Relaxed structures: Hf3S5Se

In Hf3S5Se, one Hf atom in 12 (site 3 of 3) was replaced by Sc, Zr or Ta. All runs used one cell of 36 atoms, in which the atoms and the lattice relaxed.

Sc substituting for Hf (site 3 of 3) in Hf3S5Se (P3m1), 1 in 12, relaxed in r2SCAN+D3(BJ) (VASP):
{"group": "P3m1", "cell": {"a": 7.261, "c": 17.854}, "sites": [["Hf", "1a", 0, 0, 0.6677], ["Hf", "1a", 0, 0, 0.996], ["Hf", "3d", 0, 0.5, 0.9959], ["Hf", "3d", 0.5, 0.0001, 0.6678], ["Hf", "3d", 0.5005, 0.0011, 0.3418], ["S", "1b", "1/3", "2/3", 0.0758], ["S", "1b", "1/3", "2/3", 0.4196], ["S", "1b", "1/3", "2/3", 0.7478], ["S", "1c", "2/3", "1/3", 0.5879], ["S", "1c", "2/3", "1/3", 0.9159], ["S", "3d", 0.1666, 0.3332, 0.9159], ["S", "3d", 0.1667, 0.3334, 0.5877], ["S", "3d", 0.3332, 0.1666, 0.7477], ["S", "3d", 0.3334, 0.1667, 0.076], ["S", "3d", 0.3384, 0.1692, 0.4192], ["Sc", "1a", 0, 0, 0.3414], ["Se", "1c", "2/3", "1/3", 0.2477], ["Se", "3d", 0.1687, 0.3375, 0.2481]]}

Sc substituting for Hf (site 3 of 3) in Hf3S5Se (P3m1), 1 in 12, relaxed in rev-vdW-DF2 (VASP):
{"group": "P3m1", "cell": {"a": 7.247, "c": 17.743}, "sites": [["Hf", "1a", 0, 0, 0.6678], ["Hf", "1a", 0, 0, 0.9959], ["Hf", "3d", 0, 0.5, 0.9958], ["Hf", "3d", 0.5, 0.0001, 0.6679], ["Hf", "3d", 0.5005, 0.001, 0.342], ["S", "1b", "1/3", "2/3", 0.0775], ["S", "1b", "1/3", "2/3", 0.4213], ["S", "1b", "1/3", "2/3", 0.7495], ["S", "1c", "2/3", "1/3", 0.5863], ["S", "1c", "2/3", "1/3", 0.9142], ["S", "3d", 0.1666, 0.3332, 0.9142], ["S", "3d", 0.1667, 0.3334, 0.5862], ["S", "3d", 0.3332, 0.1666, 0.7495], ["S", "3d", 0.3334, 0.1667, 0.0776], ["S", "3d", 0.3375, 0.1687, 0.4207], ["Sc", "1a", 0, 0, 0.3417], ["Se", "1c", "2/3", "1/3", 0.2456], ["Se", "3d", 0.1682, 0.3364, 0.2463]]}

Zr substituting for Hf (site 3 of 3) in Hf3S5Se (P3m1), 1 in 12, relaxed in r2SCAN+D3(BJ) (VASP):
{"group": "P3m1", "cell": {"a": 7.289, "c": 17.762}, "sites": [["Hf", "1a", 0, 0, 0.6675], ["Hf", "1a", 0, 0, 0.9968], ["Hf", "3d", 0, 0.5, 0.6676], ["Hf", "3d", 0.5, 0, 0.9968], ["Hf", "3d", 0.5001, 0.0002, 0.3396], ["S", "1b", "1/3", "2/3", 0.0768], ["S", "1b", "1/3", "2/3", 0.4183], ["S", "1b", "1/3", "2/3", 0.7476], ["S", "1c", "2/3", "1/3", 0.5875], ["S", "1c", "2/3", "1/3", 0.9167], ["S", "3d", 0.1667, 0.3333, 0.9167], ["S", "3d", 0.1667, 0.3334, 0.5875], ["S", "3d", 0.3333, 0.1666, 0.7476], ["S", "3d", 0.3333, 0.1667, 0.0769], ["S", "3d", 0.3375, 0.1688, 0.4191], ["Se", "1c", "2/3", "1/3", 0.2484], ["Se", "3d", 0.1676, 0.3353, 0.2483], ["Zr", "1a", 0, 0, 0.3403]]}

Zr substituting for Hf (site 3 of 3) in Hf3S5Se (P3m1), 1 in 12, relaxed in rev-vdW-DF2 (VASP):
{"group": "P3m1", "cell": {"a": 7.274, "c": 17.647}, "sites": [["Hf", "1a", 0, 0, 0.6676], ["Hf", "1a", 0, 0, 0.9968], ["Hf", "3d", 0, 0.5, 0.9968], ["Hf", "3d", 0, 0.5, 0.6676], ["Hf", "3d", 0.5001, 0.0002, 0.3398], ["S", "1b", "1/3", "2/3", 0.0786], ["S", "1b", "1/3", "2/3", 0.42], ["S", "1b", "1/3", "2/3", 0.7494], ["S", "1c", "2/3", "1/3", 0.5859], ["S", "1c", "2/3", "1/3", 0.9151], ["S", "3d", 0.1667, 0.3333, 0.9151], ["S", "3d", 0.1667, 0.3334, 0.5858], ["S", "3d", 0.3333, 0.1666, 0.7493], ["S", "3d", 0.3333, 0.1667, 0.0786], ["S", "3d", 0.337, 0.1685, 0.4207], ["Se", "1c", "2/3", "1/3", 0.2464], ["Se", "3d", 0.1675, 0.3349, 0.2462], ["Zr", "1a", 0, 0, 0.3403]]}

Ta substituting for Hf (site 3 of 3) in Hf3S5Se (P3m1), 1 in 12, spin-polarized, relaxed in r2SCAN+D3(BJ) (VASP):
{"group": "P3m1", "cell": {"a": 7.235, "c": 17.783}, "sites": [["Hf", "1a", 0, 0, 0.6674], ["Hf", "1a", 0, 0, 0.9969], ["Hf", "3d", 0, 0.5, 0.6671], ["Hf", "3d", 0.5, 0, 0.9971], ["Hf", "3d", 0.5002, 0.0005, 0.3406], ["S", "1b", "1/3", "2/3", 0.0779], ["S", "1b", "1/3", "2/3", 0.4199], ["S", "1b", "1/3", "2/3", 0.7478], ["S", "1c", "2/3", "1/3", 0.5863], ["S", "1c", "2/3", "1/3", 0.9165], ["S", "3d", 0.1665, 0.3331, 0.5866], ["S", "3d", 0.1668, 0.3335, 0.9164], ["S", "3d", 0.3239, 0.162, 0.4186], ["S", "3d", 0.3332, 0.1666, 0.0777], ["S", "3d", 0.3336, 0.1668, 0.7479], ["Se", "1c", "2/3", "1/3", 0.2488], ["Se", "3d", 0.1645, 0.3289, 0.2486], ["Ta", "1a", 0, 0, 0.3375]]}

Ta substituting for Hf (site 3 of 3) in Hf3S5Se (P3m1), 1 in 12, spin-polarized, relaxed in rev-vdW-DF2 (VASP):
{"group": "P3m1", "cell": {"a": 7.216, "c": 17.672}, "sites": [["Hf", "1a", 0, 0, 0.6675], ["Hf", "1a", 0, 0, 0.9969], ["Hf", "3d", 0, 0.5, 0.6671], ["Hf", "3d", 0.5, 0, 0.9971], ["Hf", "3d", 0.5002, 0.0004, 0.3407], ["S", "1b", "1/3", "2/3", 0.0797], ["S", "1b", "1/3", "2/3", 0.4218], ["S", "1b", "1/3", "2/3", 0.7495], ["S", "1c", "2/3", "1/3", 0.5845], ["S", "1c", "2/3", "1/3", 0.9148], ["S", "3d", 0.1665, 0.333, 0.5848], ["S", "3d", 0.1668, 0.3336, 0.9147], ["S", "3d", 0.3231, 0.1615, 0.4203], ["S", "3d", 0.3332, 0.1666, 0.0796], ["S", "3d", 0.3337, 0.1669, 0.7496], ["Se", "1c", "2/3", "1/3", 0.2467], ["Se", "3d", 0.1643, 0.3287, 0.2464], ["Ta", "1a", 0, 0, 0.3376]]}
